Relaxed structures: CrTe2

In a sheet of CrTe2, every Cr atom was replaced by Ti or V. Each began in the structure of CrTe2, and the atoms and the in-plane lattice relaxed within its symmetry.

A sheet of CrTe2, spin-polarized, relaxed in PBEsol (Quantum ESPRESSO):
6
Lattice="5.1154 -2.9534 0 1.8392 3.1855 0 0 0 16.1054" pbc="T T F"
Te 1.758 -1.015 6.338
Te 5.236 -0.899 6.338
Cr 0 0 8.053
Cr 3.477 0.116 8.053
Te 3.357 -1.938 9.768
Te 1.719 1.131 9.768

A sheet of CrTe2, spin-polarized, relaxed in PBE (SIESTA):
6
Lattice="5.2969 -3.0581 0 1.8925 3.2779 0 0 0 16.1054" pbc="T T F"
Te 1.819 -1.05 6.315
Te 5.414 -0.94 6.315
Cr 0 0 8.053
Cr 3.595 0.11 8.053
Te 3.478 -2.008 9.79
Te 1.776 1.16 9.79

A sheet of TiTe2, relaxed in PBE (SIESTA):
6
Lattice="5.6771 -3.2777 0 1.8949 3.282 0 0 0 16.6146" pbc="T T F"
Te 1.893 -1.093 6.555
Te 5.679 -1.091 6.555
Ti 0 0 8.307
Ti 3.786 0.002 8.307
Te 3.784 -2.185 10.06
Te 1.893 1.095 10.06

A sheet of VTe2, spin-polarized, relaxed in PBEsol (Quantum ESPRESSO) (doubtful):
6
Lattice="5.2819 -3.0495 0 1.7553 3.0403 0 0 0 16.4809" pbc="T T F"
Te 1.76 -1.016 6.505
Te 5.278 -1.02 6.505
V 0 0 8.24
V 3.519 -0.005 8.24
Te 3.522 -2.034 9.976
Te 1.759 1.011 9.976

A sheet of VTe2, spin-polarized, relaxed in PBE (SIESTA) (doubtful):
6
Lattice="5.5307 -3.1932 0 1.8472 3.1994 0 0 0 16.4809" pbc="T T F"
Te 1.844 -1.065 6.509
Te 5.533 -1.062 6.509
V 0 0 8.24
V 3.689 0.003 8.24
Te 3.686 -2.128 9.972
Te 1.845 1.068 9.972

A sheet of VTe2, held on the lattice of CrTe2, spin-polarized, relaxed in PBEsol (Quantum ESPRESSO):
6
Lattice="5.1125 -2.9517 0 1.8385 3.1844 0 0 0 16.1054" pbc="T T F"
Te 1.739 -1.004 6.316
Te 5.215 -0.888 6.316
V 0 0 8.053
V 3.476 0.116 8.053
Te 3.373 -1.948 9.79
Te 1.736 1.12 9.79

A sheet of VTe2, held on the lattice of CrTe2, spin-polarized, relaxed in PBE (SIESTA):
6
Lattice="5.2949 -3.057 0 1.8888 3.2715 0 0 0 16.1054" pbc="T T F"
Te 1.802 -1.04 6.296
Te 5.394 -0.933 6.296
V 0 0 8.053
V 3.592 0.107 8.053
Te 3.493 -2.017 9.809
Te 1.79 1.148 9.809
